ScTaSn4 (F222)

ScTaSn4 was built from ScTaGe4 (F222; itself made from TiSi2 by substitution) by replacing Ge by Sn.

We optimised the atoms and lattice with plane-wave PBEsol in VASP, keeping the symmetry. For comparison we relaxed it with the machine-learned potential PET-MAD-S 1.6.

Computing times, on virtual CPUs of a shared server
Method | k-points | One run
PBEsol (VASP) | 9×9×9 | not given
r2SCAN (GPAW) | 9×9×9 | 8.7 min on 8 CPUs
PET-MAD-S 1.6 | n/a | under 1 s on 1 CPU
One run is the wall time to compute the 6-atom cell from scratch, at fixed geometry with those k-points, plus any analysis of its bands, orbitals and charges, which differs between methods.

The density of states is a broadened average over interpolated bands, and can be 20% or more from the value at the Fermi level itself.

The crystal is orthorhombic, F222 (No. 22), with a = 5.550 Å, b = 9.398 Å, c = 9.765 Å. Its sites are Sc 4d (1/4, 1/4, 3/4); Sn 8f (0, 0.172, 0), 8i (1/4, 0.081, 1/4); Ta 4b (0, 0, 1/2).

Method | Formation energy (eV/atom) | Volume per atom (Å³) | Bulk modulus (GPa) | Density of states at E_F (states/eV per atom)
PBEsol | −0.256 | 21.23 | n/a | 0.41
PET-MAD-S 1.6 | −0.150 | 21.76 | 96 | n/a

It has no band gap in PBEsol, and the states at the Fermi level are mainly Ta d, Sc d and Sn p.

At 0 K, PET-MAD-S 1.6 finds no imaginary vibration in a supercell of 48 atoms.